Relaxed structures: La5Sn3Cl

In La5Sn3Cl, one Cl atom in 4 was replaced by C, Se or Br. All runs used one cell of 36 atoms, in which the atoms and the lattice relaxed.

La5Sn3Cl (P63/mcm), relaxed in r2SCAN (our DFT code):
{"group": "P6_3/mcm", "cell": {"a": 9.667, "c": 6.952}, "sites": [["Cl", "2b", 0, 0, 0], ["La", "4d", "1/3", "2/3", 0], ["La", "6g", 0, 0.2612, 0.25], ["Sn", "6g", 0, 0.3863, 0.75]]}

La5Sn3Cl (P63/mcm), relaxed in PBEsol (our DFT code):
{"group": "P6_3/mcm", "cell": {"a": 9.555, "c": 6.749}, "sites": [["Cl", "2b", 0, 0, 0], ["La", "4d", "1/3", "2/3", 0], ["La", "6g", 0, 0.2597, 0.25], ["Sn", "6g", 0, 0.387, 0.75]]}

La5Sn3Cl (P63/mcm), relaxed in vdW-DF3-opt1 (Quantum ESPRESSO):
{"group": "P6_3/mcm", "cell": {"a": 9.578, "c": 6.776}, "sites": [["Cl", "2b", 0, 0, 0], ["La", "4d", "1/3", "2/3", 0], ["La", "6g", 0, 0.2609, 0.75], ["Sn", "6g", 0, 0.3863, 0.25]]}

La5Sn3Cl (P63/mcm), relaxed in r2SCAN+SOC (our DFT code):
{"group": "P6_3/mcm", "cell": {"a": 9.663, "c": 6.955}, "sites": [["Cl", "2b", 0, 0, 0], ["La", "4d", "1/3", "2/3", 0], ["La", "6g", 0, 0.2613, 0.25], ["Sn", "6g", 0, 0.3864, 0.75]]}

La5Sn3Cl (P63/mcm), relaxed in HSE06 (our DFT code):
{"group": "P6_3/mcm", "cell": {"a": 9.634, "c": 6.96}, "sites": [["Cl", "2b", 0, 0, 0], ["La", "4d", "1/3", "2/3", 0], ["La", "6g", 0, 0.2598, 0.75], ["Sn", "6g", 0, 0.3875, 0.25]]}

C substituting for Cl in La5Sn3Cl (P63/mcm), 1 in 4, relaxed in r2SCAN (our DFT code):
{"group": "P-31m", "cell": {"a": 9.588, "c": 14.127}, "sites": [["C", "1a", 0, 0, 0], ["Cl", "1b", 0, 0, 0.5], ["Cl", "2e", 0, 0, 0.2543], ["La", "2c", "1/3", "2/3", 0], ["La", "2d", "1/3", "2/3", 0.5], ["La", "4h", "1/3", "2/3", 0.2479], ["La", "6k", 0, 0.2318, 0.109], ["La", "6k", 0, 0.2599, 0.6258], ["Sn", "6k", 0, 0.3885, 0.3767], ["Sn", "6k", 0, 0.3963, 0.8743]]}

C substituting for Cl in La5Sn3Cl (P63/mcm), 1 in 4, relaxed in PBEsol (our DFT code):
{"group": "P-31m", "cell": {"a": 9.487, "c": 13.692}, "sites": [["C", "1a", 0, 0, 0], ["Cl", "1b", 0, 0, 0.5], ["Cl", "2e", 0, 0, 0.2548], ["La", "2c", "1/3", "2/3", 0], ["La", "2d", "1/3", "2/3", 0.5], ["La", "4h", "1/3", "2/3", 0.2473], ["La", "6k", 0, 0.2319, 0.1105], ["La", "6k", 0, 0.2583, 0.6258], ["Sn", "6k", 0, 0.3893, 0.3757], ["Sn", "6k", 0, 0.3965, 0.874]]}

C substituting for Cl in La5Sn3Cl (P63/mcm), 1 in 4, relaxed in vdW-DF3-opt1 (Quantum ESPRESSO):
{"group": "P-31m", "cell": {"a": 9.505, "c": 13.758}, "sites": [["C", "1a", 0, 0, 0], ["Cl", "1b", 0, 0, 0.5], ["Cl", "2e", 0, 0, 0.2549], ["La", "2c", "1/3", "2/3", 0], ["La", "2d", "1/3", "2/3", 0.5], ["La", "4h", "1/3", "2/3", 0.2475], ["La", "6k", 0, 0.2327, 0.1105], ["La", "6k", 0, 0.2596, 0.6258], ["Sn", "6k", 0, 0.3886, 0.3757], ["Sn", "6k", 0, 0.396, 0.8739]]}

C substituting for Cl in La5Sn3Cl (P63/mcm), 1 in 4, relaxed in r2SCAN+SOC (our DFT code):
{"group": "P-31m", "cell": {"a": 9.585, "c": 14.133}, "sites": [["C", "1a", 0, 0, 0], ["Cl", "1b", 0, 0, 0.5], ["Cl", "2e", 0, 0, 0.2543], ["La", "2c", "1/3", "2/3", 0], ["La", "2d", "1/3", "2/3", 0.5], ["La", "4h", "1/3", "2/3", 0.2478], ["La", "6k", 0, 0.2319, 0.109], ["La", "6k", 0, 0.2599, 0.6256], ["Sn", "6k", 0, 0.3887, 0.3766], ["Sn", "6k", 0, 0.3964, 0.8744]]}

C substituting for Cl in La5Sn3Cl (P63/mcm), 1 in 4, relaxed in HSE06 (our DFT code):
{"group": "P-31m", "cell": {"a": 9.56, "c": 14.124}, "sites": [["C", "1a", 0, 0, 0], ["Cl", "1b", 0, 0, 0.5], ["Cl", "2e", 0, 0, 0.2543], ["La", "2c", "1/3", "2/3", 0], ["La", "2d", "1/3", "2/3", 0.5], ["La", "4h", "1/3", "2/3", 0.2483], ["La", "6k", 0, 0.2312, 0.1092], ["La", "6k", 0, 0.2584, 0.6256], ["Sn", "6k", 0, 0.3898, 0.3769], ["Sn", "6k", 0, 0.3973, 0.8746]]}

Se substituting for Cl in La5Sn3Cl (P63/mcm), 1 in 4, relaxed in r2SCAN (our DFT code):
{"group": "P-31m", "cell": {"a": 9.665, "c": 14.012}, "sites": [["Cl", "1b", 0, 0, 0.5], ["Cl", "2e", 0, 0, 0.2544], ["La", "2c", "1/3", "2/3", 0], ["La", "2d", "1/3", "2/3", 0.5], ["La", "4h", "1/3", "2/3", 0.2507], ["La", "6k", 0, 0.2566, 0.1244], ["La", "6k", 0, 0.2611, 0.6242], ["Se", "1a", 0, 0, 0], ["Sn", "6k", 0, 0.3865, 0.3757], ["Sn", "6k", 0, 0.3897, 0.8741]]}

Se substituting for Cl in La5Sn3Cl (P63/mcm), 1 in 4, relaxed in PBEsol (our DFT code):
{"group": "P-31m", "cell": {"a": 9.557, "c": 13.603}, "sites": [["Cl", "1b", 0, 0, 0.5], ["Cl", "2e", 0, 0, 0.2542], ["La", "2c", "1/3", "2/3", 0], ["La", "2d", "1/3", "2/3", 0.5], ["La", "4h", "1/3", "2/3", 0.2509], ["La", "6k", 0, 0.2563, 0.1252], ["La", "6k", 0, 0.2594, 0.6244], ["Se", "1a", 0, 0, 0], ["Sn", "6k", 0, 0.3873, 0.3757], ["Sn", "6k", 0, 0.3897, 0.8743]]}

Se substituting for Cl in La5Sn3Cl (P63/mcm), 1 in 4, relaxed in vdW-DF3-opt1 (Quantum ESPRESSO):
{"group": "P-31m", "cell": {"a": 9.577, "c": 13.661}, "sites": [["Cl", "1b", 0, 0, 0.5], ["Cl", "2e", 0, 0, 0.2544], ["La", "2c", "1/3", "2/3", 0], ["La", "2d", "1/3", "2/3", 0.5], ["La", "4h", "1/3", "2/3", 0.2508], ["La", "6k", 0, 0.2572, 0.1252], ["La", "6k", 0, 0.2606, 0.6243], ["Se", "1a", 0, 0, 0], ["Sn", "6k", 0, 0.3866, 0.3756], ["Sn", "6k", 0, 0.3892, 0.8743]]}

Se substituting for Cl in La5Sn3Cl (P63/mcm), 1 in 4, relaxed in r2SCAN+SOC (our DFT code):
{"group": "P-31m", "cell": {"a": 9.661, "c": 14.017}, "sites": [["Cl", "1b", 0, 0, 0.5], ["Cl", "2e", 0, 0, 0.2545], ["La", "2c", "1/3", "2/3", 0], ["La", "2d", "1/3", "2/3", 0.5], ["La", "4h", "1/3", "2/3", 0.2507], ["La", "6k", 0, 0.2566, 0.1244], ["La", "6k", 0, 0.2611, 0.6242], ["Se", "1a", 0, 0, 0], ["Sn", "6k", 0, 0.3867, 0.3756], ["Sn", "6k", 0, 0.3899, 0.8741]]}

Se substituting for Cl in La5Sn3Cl (P63/mcm), 1 in 4, relaxed in HSE06 (our DFT code):
{"group": "P-31m", "cell": {"a": 9.635, "c": 14.013}, "sites": [["Cl", "1b", 0, 0, 0.5], ["Cl", "2e", 0, 0, 0.2543], ["La", "2c", "1/3", "2/3", 0], ["La", "2d", "1/3", "2/3", 0.5], ["La", "4h", "1/3", "2/3", 0.2508], ["La", "6k", 0, 0.2553, 0.1243], ["La", "6k", 0, 0.2597, 0.6243], ["Se", "1a", 0, 0, 0], ["Sn", "6k", 0, 0.3877, 0.3757], ["Sn", "6k", 0, 0.3908, 0.8742]]}

Br substituting for Cl in La5Sn3Cl (P63/mcm), 1 in 4, relaxed in r2SCAN (our DFT code):
{"group": "P-31m", "cell": {"a": 9.68, "c": 13.943}, "sites": [["Br", "1a", 0, 0, 0], ["Cl", "1b", 0, 0, 0.5], ["Cl", "2e", 0, 0, 0.2517], ["La", "2c", "1/3", "2/3", 0], ["La", "2d", "1/3", "2/3", 0.5], ["La", "4h", "1/3", "2/3", 0.2511], ["La", "6k", 0, 0.2612, 0.6245], ["La", "6k", 0, 0.2645, 0.128], ["Sn", "6k", 0, 0.3859, 0.8746], ["Sn", "6k", 0, 0.3862, 0.3755]]}

Br substituting for Cl in La5Sn3Cl (P63/mcm), 1 in 4, relaxed in PBEsol (our DFT code):
{"group": "P-31m", "cell": {"a": 9.567, "c": 13.535}, "sites": [["Br", "1a", 0, 0, 0], ["Cl", "1b", 0, 0, 0.5], ["Cl", "2e", 0, 0, 0.2514], ["La", "2c", "1/3", "2/3", 0], ["La", "2d", "1/3", "2/3", 0.5], ["La", "4h", "1/3", "2/3", 0.2512], ["La", "6k", 0, 0.2597, 0.6246], ["La", "6k", 0, 0.2636, 0.128], ["Sn", "6k", 0, 0.3862, 0.8749], ["Sn", "6k", 0, 0.387, 0.3757]]}

Br substituting for Cl in La5Sn3Cl (P63/mcm), 1 in 4, relaxed in vdW-DF3-opt1 (Quantum ESPRESSO):
{"group": "P-31m", "cell": {"a": 9.592, "c": 13.585}, "sites": [["Br", "1a", 0, 0, 0], ["Cl", "1b", 0, 0, 0.5], ["Cl", "2e", 0, 0, 0.2515], ["La", "2c", "1/3", "2/3", 0], ["La", "2d", "1/3", "2/3", 0.5], ["La", "4h", "1/3", "2/3", 0.2511], ["La", "6k", 0, 0.261, 0.6246], ["La", "6k", 0, 0.2648, 0.128], ["Sn", "6k", 0, 0.3854, 0.8749], ["Sn", "6k", 0, 0.3862, 0.3757]]}

Br substituting for Cl in La5Sn3Cl (P63/mcm), 1 in 4, relaxed in r2SCAN+SOC (our DFT code):
{"group": "P-31m", "cell": {"a": 9.676, "c": 13.946}, "sites": [["Br", "1a", 0, 0, 0], ["Cl", "1b", 0, 0, 0.5], ["Cl", "2e", 0, 0, 0.2517], ["La", "2c", "1/3", "2/3", 0], ["La", "2d", "1/3", "2/3", 0.5], ["La", "4h", "1/3", "2/3", 0.2511], ["La", "6k", 0, 0.2614, 0.6245], ["La", "6k", 0, 0.2646, 0.128], ["Sn", "6k", 0, 0.386, 0.8746], ["Sn", "6k", 0, 0.3863, 0.3755]]}

Br substituting for Cl in La5Sn3Cl (P63/mcm), 1 in 4, relaxed in HSE06 (our DFT code):
{"group": "P-31m", "cell": {"a": 9.649, "c": 13.949}, "sites": [["Br", "1a", 0, 0, 0], ["Cl", "1b", 0, 0, 0.5], ["Cl", "2e", 0, 0, 0.2516], ["La", "2c", "1/3", "2/3", 0], ["La", "2d", "1/3", "2/3", 0.5], ["La", "4h", "1/3", "2/3", 0.2509], ["La", "6k", 0, 0.2599, 0.6245], ["La", "6k", 0, 0.2629, 0.1278], ["Sn", "6k", 0, 0.387, 0.8746], ["Sn", "6k", 0, 0.3874, 0.3754]]}
